Relaxed structures: GeSb2Se2Te2

A uniaxial stress strained a sheet of GeSb2Se2Te2 along a shortest lattice vector. Positive strain is tensile. The atoms and the rest of the lattice relaxed, so that the only stress is the imposed one.

A sheet of GeSb2Se2Te2, +0.75% uniaxial strain along a shortest lattice vector, relaxed in PBEsol (GPAW):
7
Lattice="4.0908 0 0 -2.0454 3.5093 0 0 0 23.8763" pbc="T T F"
Se 0 0.025 6.57
Sb 2.045 1.193 8.061
Te 0 2.348 10.105
Sb 2.045 3.506 12.169
Te 2.045 1.16 13.979
Ge 0 2.318 16.085
Se 2.045 3.487 17.273

A sheet of GeSb2Se2Te2, +1.5% uniaxial strain along a shortest lattice vector, relaxed in PBEsol (GPAW):
7
Lattice="4.1213 0 0 -2.0606 3.5018 0 0 0 23.8763" pbc="T T F"
Se 0 0.051 6.583
Sb 2.061 1.213 8.069
Te 0 2.352 10.109
Sb 2.061 3.496 12.168
Te 2.061 1.147 13.973
Ge 0 2.291 16.078
Se 2.061 3.458 17.262

A sheet of GeSb2Se2Te2, +2.25% uniaxial strain along a shortest lattice vector, relaxed in PBEsol (GPAW):
7
Lattice="4.1517 0 0 -2.0759 3.4939 0 0 0 23.8763" pbc="T T F"
Se 0 0.076 6.596
Sb 2.076 1.233 8.077
Te 0 2.356 10.112
Sb 2.076 3.486 12.167
Te 2.076 1.134 13.967
Ge 0 2.264 16.072
Se 2.076 3.428 17.251

A sheet of GeSb2Se2Te2, +2.25% uniaxial strain along a shortest lattice vector, other dimensions held, relaxed in PBEsol (GPAW):
7
Lattice="4.1517 0 0 -2.0759 3.5164 0 0 0 23.8763" pbc="T T F"
Se 0 0.058 6.613
Sb 2.076 1.225 8.087
Te 0 2.364 10.117
Sb 2.076 3.51 12.166
Te 2.076 1.149 13.962
Ge 0 2.294 16.063
Se 2.076 3.467 17.235
